Relaxed structures: PbCdS2

A uniaxial stress strained PbCdS2 along [001]. Positive strain is tensile. Indices refer to the conventional cell of the ordered crystal (Cm). The atoms and the rest of the lattice relaxed, so that the only stress is the imposed one.

PbCdS2 (Cm), relaxed in PBE (Quantum ESPRESSO):
{"group": "Cm", "cell": {"a": 21.115, "b": 4.069, "c": 7.048, "beta": 109.44}, "sites": [["Cd", "2a", 0.3345, 0, 0.6701], ["Cd", "2a", 0.3357, 0.5, 0.1654], ["Cd", "2a", 0.4948, 0.5, 0.9931], ["Pb", "2a", 0.1677, 0, 0.8375], ["Pb", "2a", 0.1701, 0.5, 0.3343], ["Pb", "2a", 0.4949, 0, 0.4954], ["S", "2a", 0.0757, 0.5, 0.9245], ["S", "2a", 0.0807, 0, 0.3994], ["S", "2a", 0.2588, 0.5, 0.7652], ["S", "2a", 0.2635, 0, 0.2573], ["S", "2a", 0.4096, 0.5, 0.5921], ["S", "2a", 0.4138, 0, 0.0655]]}

PbCdS2 (Cm), -0.75% uniaxial strain along [001], relaxed in PBE (Quantum ESPRESSO):
{"group": "Cm", "cell": {"a": 21.143, "b": 4.08, "c": 6.995, "beta": 109.23}, "sites": [["Cd", "2a", 0.0052, 0, 0.0069], ["Cd", "2a", 0.1641, 0, 0.833], ["Cd", "2a", 0.1656, 0.5, 0.3303], ["Pb", "2a", 0.005, 0.5, 0.5049], ["Pb", "2a", 0.3298, 0, 0.6651], ["Pb", "2a", 0.3324, 0.5, 0.1625], ["S", "2a", 0.0861, 0.5, 0.9364], ["S", "2a", 0.0905, 0, 0.4106], ["S", "2a", 0.2366, 0.5, 0.741], ["S", "2a", 0.2411, 0, 0.2329], ["S", "2a", 0.4192, 0.5, 0.6006], ["S", "2a", 0.4244, 0, 0.0758]]}

PbCdS2 (Cm), -1.5% uniaxial strain along [001], relaxed in PBE (Quantum ESPRESSO):
{"group": "Cm", "cell": {"a": 21.166, "b": 4.09, "c": 6.942, "beta": 109.0}, "sites": [["Cd", "2a", 0.0053, 0, 0.007], ["Cd", "2a", 0.1639, 0, 0.8317], ["Cd", "2a", 0.1658, 0.5, 0.3306], ["Pb", "2a", 0.005, 0.5, 0.5052], ["Pb", "2a", 0.3297, 0, 0.6645], ["Pb", "2a", 0.3325, 0.5, 0.1626], ["S", "2a", 0.0861, 0.5, 0.9381], ["S", "2a", 0.0906, 0, 0.4127], ["S", "2a", 0.2366, 0.5, 0.7396], ["S", "2a", 0.2411, 0, 0.2313], ["S", "2a", 0.4191, 0.5, 0.6007], ["S", "2a", 0.4245, 0, 0.076]]}

PbCdS2 (Cm), -2.25% uniaxial strain along [001], relaxed in PBE (Quantum ESPRESSO):
{"group": "Cm", "cell": {"a": 21.188, "b": 4.101, "c": 6.889, "beta": 108.73}, "sites": [["Cd", "2a", 0.0053, 0, 0.0071], ["Cd", "2a", 0.1638, 0, 0.8312], ["Cd", "2a", 0.166, 0.5, 0.3308], ["Pb", "2a", 0.0049, 0.5, 0.5054], ["Pb", "2a", 0.3296, 0, 0.6641], ["Pb", "2a", 0.3326, 0.5, 0.1627], ["S", "2a", 0.0861, 0.5, 0.9392], ["S", "2a", 0.0905, 0, 0.4138], ["S", "2a", 0.2366, 0.5, 0.7385], ["S", "2a", 0.2411, 0, 0.2302], ["S", "2a", 0.4191, 0.5, 0.6009], ["S", "2a", 0.4244, 0, 0.0761]]}

PbCdS2 (Cm), -2.25% uniaxial strain along [001], other dimensions held, relaxed in PBE (Quantum ESPRESSO):
{"group": "Cm", "cell": {"a": 21.063, "b": 4.069, "c": 6.889, "beta": 109.04}, "sites": [["Cd", "2a", 0.0052, 0, 0.0069], ["Cd", "2a", 0.1632, 0, 0.8311], ["Cd", "2a", 0.1662, 0.5, 0.331], ["Pb", "2a", 0.0049, 0.5, 0.5053], ["Pb", "2a", 0.3292, 0, 0.664], ["Pb", "2a", 0.3328, 0.5, 0.1628], ["S", "2a", 0.0863, 0.5, 0.9383], ["S", "2a", 0.0906, 0, 0.4125], ["S", "2a", 0.2367, 0.5, 0.7398], ["S", "2a", 0.2411, 0, 0.2308], ["S", "2a", 0.4193, 0.5, 0.6014], ["S", "2a", 0.4244, 0, 0.076]]}
